Relaxed structures: Sr2Ag2PBi

One point defect at a time was put into Sr2Ag2PBi: Sr vacancy (site 2 of 2); Ag-on-Bi antisite. The perfect cell has 24 atoms. Its lattice was held, and the atoms relaxed.

Sr2Ag2PBi (P3m1), relaxed in r2SCAN:
{"group": "P3m1", "cell": {"a": 4.683, "c": 8.505}, "sites": [["Ag", "1a", 0, 0, 0.7665], ["Ag", "1b", "1/3", "2/3", 0.274], ["Bi", "1a", 0, 0, 0.2598], ["P", "1b", "1/3", "2/3", 0.7629], ["Sr", "1c", "2/3", "1/3", 0.5307], ["Sr", "1c", "2/3", "1/3", 0.9996]]}

A neutral Sr vacancy (site 2 of 2) in Sr2Ag2PBi (P3m1), 24-atom cell, relaxed in r2SCAN:
{"group": "P3m1", "cell": {"a": 9.367, "c": 8.505}, "sites": [["Ag", "1a", 0, 0, 0.254], ["Ag", "1b", "1/3", "2/3", 0.742], ["Ag", "3d", 0.3389, 0.1694, 0.7163], ["Ag", "3d", 0.5624, 0.1247, 0.4702], ["Bi", "1b", "1/3", "2/3", 0.2333], ["Bi", "3d", 0.3533, 0.1767, 0.2404], ["P", "1a", 0, 0, 0.7366], ["P", "3d", 0.0074, 0.5037, 0.7432], ["Sr", "1c", "2/3", "1/3", 0.953], ["Sr", "3d", 0.165, 0.33, 0.9744], ["Sr", "3d", 0.1689, 0.3379, 0.4971]]}

A neutral Sr vacancy (site 2 of 2) in Sr2Ag2PBi (P3m1), 24-atom cell, relaxed in PBEsol:
{"group": "P3m1", "cell": {"a": 9.26, "c": 8.348}, "sites": [["Ag", "1b", "1/3", "2/3", 0.2559], ["Ag", "1c", "2/3", "1/3", 0.7474], ["Ag", "3d", 0.1646, 0.3293, 0.712], ["Ag", "3d", 0.2084, 0.1042, 0.4739], ["Bi", "1c", "2/3", "1/3", 0.2294], ["Bi", "3d", 0.1548, 0.3096, 0.2409], ["P", "1b", "1/3", "2/3", 0.7346], ["P", "3d", 0.3415, 0.1707, 0.7464], ["Sr", "1a", 0, 0, 0.9468], ["Sr", "3d", 0.007, 0.5035, 0.9731], ["Sr", "3d", 0.5036, 0.0072, 0.4968]]}

A neutral Ag-on-Bi antisite in Sr2Ag2PBi (P3m1), 24-atom cell, relaxed in r2SCAN:
{"group": "P3m1", "cell": {"a": 9.367, "c": 8.505}, "sites": [["Ag", "1a", 0, 0, 0.2658], ["Ag", "1b", "1/3", "2/3", 0.2657], ["Ag", "1b", "1/3", "2/3", 0.7656], ["Ag", "3d", 0.0106, 0.5053, 0.2655], ["Ag", "3d", 0.3312, 0.1656, 0.7656], ["Bi", "3d", 0.3363, 0.1681, 0.2656], ["P", "1a", 0, 0, 0.7654], ["P", "3d", 0.0021, 0.5011, 0.7656], ["Sr", "1c", "2/3", "1/3", 0.5327], ["Sr", "1c", "2/3", "1/3", 0.9984], ["Sr", "3d", 0.1671, 0.3342, 0.0037], ["Sr", "3d", 0.1671, 0.3342, 0.5275]]}
